Monoclinic Mg2Cd2SeTe3 from first principles

The starting structure is that of CdTe (P6_3mc), with 1/4 of the Te replaced by Se and 1/2 of the Cd replaced by Mg in one ordered arrangement.

r2SCAN: meta-GGA DFT (VASP), gave the structure
HSE06: hybrid DFT (VASP), relaxed for itself
PBEsol: plane-wave DFT (GPAW), relaxed for itself

Computing times, on virtual CPUs of a shared Intel Xeon server
Method | k-points | One run
r2SCAN (VASP) | 3×5×3 | not given
r2SCAN (GPAW) | 3×5×3 | 4 min on 4 CPUs
PBEsol (GPAW) | 3×5×3 | 2.5 min on 2 CPUs
LAK (VASP) | 3×5×3 | not given
DD-PBE0 (VASP) | 2×3×2 | not given
HSE06 (VASP) | 2×4×2 | not given
One run is the wall time to compute the 8-atom cell from scratch, at fixed geometry with those k-points, plus any analysis of its bands, orbitals and charges, which differs between methods. One run of DD-PBE0 (VASP) leaves out the run for its permittivity. Semilocal runs correct the energies, forces and stresses of HSE06 (VASP) for a coarse k-mesh, and a single run's time leaves them out.

Spin-orbit coupling is left out of the properties listed below, though the crystal holds Te. The HSE06 k-mesh is coarse, which can put its gap about 0.05 eV off.

The crystal is monoclinic (Pm). Its primitive cell in POSCAR format:
Mg2Cd2SeTe3
1.0
7.3878 0 -0.0102
0 4.5209 0
-0.0108 0 7.8175
Mg Se Cd Te
2 1 2 3
Direct
0.4884 0.5 0.3157
0.995 0.5 0.6661
0.3844 0 0.1748
0.0212 0 0.1702
0.4933 0 0.846
0.8692 0.5 0.3323
0.3712 0.5 0.6595
0.8773 0 0.8355

Cd has 1 Se at 2.68 to 2.70 and 3 Te at 2.82 to 2.84 Å.

Property | Method and value
Band gap (eV) | r2SCAN gives 1.87, HSE06 gives 2.18, PBEsol gives 1.32
Formation energy (eV/atom) | r2SCAN gives −0.869, HSE06 gives −0.864, PBEsol gives −0.657
Volume per atom (Å³) | r2SCAN gives 32.64, HSE06 gives 32.66, PBEsol gives 31.86
Bulk modulus (GPa) | r2SCAN gives 41, PBEsol gives 41
Harmonic-mean electron mass (m_e) | r2SCAN gives 0.164, HSE06 gives 0.160, PBEsol gives 0.130
Harmonic-mean hole mass (m_e) | r2SCAN gives 0.44, HSE06 gives 0.44, PBEsol gives 0.37

In r2SCAN the gap is direct; the valence edge is mainly Te p; the conduction edge is mainly Cd s and Te s.

At 0 K, PBEsol finds no imaginary vibration at the zone centre.